Monoclinic TaNb5N6 from first principles

The starting structure is that of NbN (P6_3/mmc), with 1/6 of the Nb replaced by Ta in one ordered arrangement.

Structure relaxed by PBE in the program Quantum ESPRESSO. Relaxed separately: the machine-learned potential PET-OMAD-S.

Computing times, on virtual CPUs of a shared server
Method | k-points | One run
PBE (Quantum ESPRESSO) | 10×10×5 | 3.3 min on 16 CPUs
SCAN (VASP) | 10×10×5 | not given
PET-OMAD-S | n/a | under 1 s on 1 CPU
One run is the wall time to compute the 12-atom cell from scratch, at fixed geometry with those k-points, plus any analysis of its bands, orbitals and charges, which differs between methods.

The density of states is a broadened average over interpolated bands, and can be 20% or more from the value at the Fermi level itself.

The crystal is monoclinic (Cm). Its primitive cell in fractional coordinates:
a, b, c = 2.981, 6.32, 7.596 Å; α, β, γ = 111.71°, 90°, 103.64°
N 0.8317 0.6634 0.1653
N 0.001 0.0019 0.0017
N 0.5002 0.0003 0.5002
N 0.6662 0.3323 0.3313
N 0.1676 0.3353 0.835
N 0.3333 0.6667 0.6665
Nb 0.8616 0.7232 0.4731
Nb 0.4717 0.9434 0.1949
Nb 0.5279 0.0558 0.8055
Nb 0.1388 0.2776 0.5279
Nb 0.8062 0.6124 0.8605
Ta 0.1939 0.3877 0.138

At 0 K, PET-OMAD-S finds no imaginary vibration in a supercell of 24 atoms.

Property | PBE | PET-OMAD-S
Formation energy (eV/atom) | −1.134 | −1.330
Volume per atom (Å³) | 10.72 | 10.45
Bulk modulus (GPa) | n/a | 297
Density of states within 0.4 eV of E_F (states/eV per atom) | 0.20 | n/a

It has no band gap in PBE, and the states at the Fermi level are mainly Nb d.